Relaxed structures: Ga3AlN3As

In Ga3AlN3As, one N atom in 12 (site 3 of 3) was replaced by C or O. All runs used one cell of 32 atoms, in which the atoms and the lattice relaxed.

Ga3AlN3As (P3m1), relaxed in PBE (VASP):
{"group": "P3m1", "cell": {"a": 3.388, "c": 11.387}, "sites": [["Al", "1b", "1/3", "2/3", 0.7937], ["As", "1c", "2/3", "1/3", 0.6821], ["Ga", "1b", "1/3", "2/3", 0.2385], ["Ga", "1c", "2/3", "1/3", 0.013], ["Ga", "1c", "2/3", "1/3", 0.4639], ["N", "1b", "1/3", "2/3", 0.4129], ["N", "1b", "1/3", "2/3", 0.9596], ["N", "1c", "2/3", "1/3", 0.1863]]}

C substituting for N (site 3 of 3) in Ga3AlN3As (P3m1), 1 in 12, relaxed in PBE (VASP):
{"group": "P3m1", "cell": {"a": 6.732, "c": 11.492}, "sites": [["Al", "1a", 0, 0, 0.7929], ["Al", "3d", 0.5015, 0.0031, 0.7986], ["As", "1b", "1/3", "2/3", 0.6837], ["As", "3d", 0.3363, 0.1681, 0.6779], ["C", "1a", 0, 0, 0.9606], ["Ga", "1a", 0, 0, 0.2364], ["Ga", "1b", "1/3", "2/3", 0.0136], ["Ga", "1b", "1/3", "2/3", 0.4625], ["Ga", "3d", 0.3262, 0.1631, 0.0142], ["Ga", "3d", 0.3335, 0.1667, 0.4601], ["Ga", "3d", 0.5004, 0.0007, 0.2377], ["N", "1a", 0, 0, 0.4117], ["N", "1b", "1/3", "2/3", 0.1862], ["N", "3d", 0.0012, 0.5006, 0.4122], ["N", "3d", 0.3356, 0.1678, 0.1886], ["N", "3d", 0.5008, 0.0015, 0.9614]]}

O substituting for N (site 3 of 3) in Ga3AlN3As (P3m1), 1 in 12, relaxed in PBE (VASP):
{"group": "P3m1", "cell": {"a": 6.823, "c": 11.376}, "sites": [["Al", "1a", 0, 0, 0.7946], ["Al", "3d", 0.0003, 0.5001, 0.7929], ["As", "1b", "1/3", "2/3", 0.6825], ["As", "3d", 0.3323, 0.1662, 0.6831], ["Ga", "1a", 0, 0, 0.2381], ["Ga", "1b", "1/3", "2/3", 0.0136], ["Ga", "1b", "1/3", "2/3", 0.4639], ["Ga", "3d", 0.0009, 0.5005, 0.2392], ["Ga", "3d", 0.3332, 0.1666, 0.4641], ["Ga", "3d", 0.3456, 0.1728, 0.013], ["N", "1a", 0, 0, 0.4121], ["N", "1b", "1/3", "2/3", 0.1865], ["N", "3d", 0.0005, 0.5002, 0.4128], ["N", "3d", 0.0008, 0.5004, 0.9594], ["N", "3d", 0.3335, 0.1667, 0.1856], ["O", "1a", 0, 0, 0.9581]]}
